Relaxed structures: ZrMo2S8

In ZrMo2S8, every Zr atom was replaced by Ti, Sn or Hf. Each began in the structure of ZrMo2S8, and the atoms and the lattice relaxed within its symmetry.

TiMo2S8 (P-3m1), unstable to distortion according to a learned potential, relaxed in rev-vdW-DF2 (VASP):
{"group": "P-3m1", "cell": {"a": 7.082, "c": 5.896}, "sites": [["Mo", "2d", "1/3", "2/3", 0.3314], ["S", "2d", "1/3", "2/3", 0.6921], ["S", "6i", 0.1578, 0.3157, 0.2409], ["Ti", "1a", 0, 0, 0]]}

SnMo2S8 (P-3m1), unstable to distortion according to a learned potential, relaxed in rev-vdW-DF2 (VASP):
{"group": "P-3m1", "cell": {"a": 7.135, "c": 6.431}, "sites": [["Mo", "2d", "1/3", "2/3", 0.3351], ["S", "2d", "1/3", "2/3", 0.6661], ["S", "6i", 0.1558, 0.3117, 0.2783], ["Sn", "1a", 0, 0, 0]]}

HfMo2S8 (P-3m1), unstable to distortion according to a learned potential, relaxed in rev-vdW-DF2 (VASP):
{"group": "P-3m1", "cell": {"a": 7.197, "c": 6.06}, "sites": [["Hf", "1a", 0, 0, 0], ["Mo", "2d", "1/3", "2/3", 0.3393], ["S", "2d", "1/3", "2/3", 0.689], ["S", "6i", 0.1611, 0.3222, 0.2469]]}

TiMo2S8 (P-3m1), held on the lattice of ZrMo2S8, relaxed in r2SCAN+D3(BJ) (VASP):
{"group": "P-3m1", "cell": {"a": 7.217, "c": 6.125}, "sites": [["Mo", "2d", "1/3", "2/3", 0.3118], ["S", "2d", "1/3", "2/3", 0.6562], ["S", "6i", 0.1605, 0.321, 0.2253], ["Ti", "1a", 0, 0, 0]]}

TiMo2S8 (P-3m1), held on the lattice of ZrMo2S8, relaxed in rev-vdW-DF2 (VASP):
{"group": "P-3m1", "cell": {"a": 7.238, "c": 6.046}, "sites": [["Mo", "2d", "1/3", "2/3", 0.3154], ["S", "2d", "1/3", "2/3", 0.667], ["S", "6i", 0.16, 0.32, 0.229], ["Ti", "1a", 0, 0, 0]]}
